Relaxed structures: Al2MnCu

In Al2MnCu, every Cu atom was replaced by Co, Ni or Ag. Each began in the structure of Al2MnCu, and the atoms and the lattice relaxed within its symmetry.

Al2MnAg (P4/mmm), held on the lattice of Al2MnCu, spin-polarized, relaxed in PBE (VASP):
{"group": "P4/mmm", "cell": {"a": 2.811, "c": 6.695}, "sites": [["Ag", "1c", 0.5, 0.5, 0], ["Al", "2g", 0, 0, 0.283], ["Mn", "1d", 0.5, 0.5, 0.5]]}
